CaMgAgGa (F-43m)

The starting structure is a calculated one from the Alexandria database (agm001916685).

Structure relaxed by r2SCAN in our DFT code. Relaxed separately: PBEsol (our DFT code) and the machine-learned potential PET-OMAD-S.

Computing times, on virtual CPUs of a shared AMD EPYC server
Method | k-points | One run
r2SCAN (our DFT code) | 9×9×9 | 29 s on 1 CPU
PBEsol (our DFT code) | 9×9×9 | 17 s on 1 CPU
MS0 (VASP) | 9×9×9 | not given
MS2 (GPAW) | 9×9×9 | not given
HSE06 (our DFT code) | 7×7×7 | 57 s on 2 CPUs
PET-OMAD-S | n/a | under 1 s on 1 CPU
One run is the wall time to compute the 4-atom cell from scratch, at fixed geometry with those k-points, plus any analysis of its bands, orbitals and charges, which differs between methods.

The plasma energy is the unscreened one, from the bands' slopes on the Fermi surface, which was sampled on a fine grid of its own, and not on the k-mesh. It is not the plasmon's energy, which is shifted by transitions between bands. Among metals that have been measured, Drude fits to optical data mostly come within 10% of such values for simple and noble metals. They are up to about 40% lower for transition metals and their compounds, and lower still for strongly correlated ones. The resistivity is only the part that phonons cause in a perfect, ordered crystal, by the Boltzmann equation with harmonic phonons and no thermal expansion. ABINIT's is scaled to our DFT code's PBEsol plasma energy. In tests, half of 74 compounds measured 1.1 to 2 times r2SCAN's value, or 1.2 to 2.1 times PBEsol's, in part from their defects. A quarter measured more, carbides often several times as much, and a few about a third less than was computed.

The crystal is cubic (F-43m). Its primitive cell in fractional coordinates:
a, b, c = 4.93, 4.93, 4.93 Å; α, β, γ = 60°, 60°, 60°
Mg 0.5 0.5 0.5
Ca 0 0 0
Ga 0.25 0.25 0.25
Ag 0.75 0.75 0.75

Method | Formation energy (eV/atom) | Volume per atom (Å³) | Resistivity from phonons at 300 K (mean over directions), in μΩ cm | Drude plasma energy (mean over directions), in eV
r2SCAN | −0.292 | 21.18 | 23.0 | 5.78
PBEsol | −0.301 | 20.63 | 21.3 | 5.83
PET-OMAD-S | −0.299 | 20.66 | n/a | n/a

It has no band gap in r2SCAN. It has none in HSE06 either.

At 0 K, r2SCAN finds no imaginary vibration in a supercell of 108 atoms.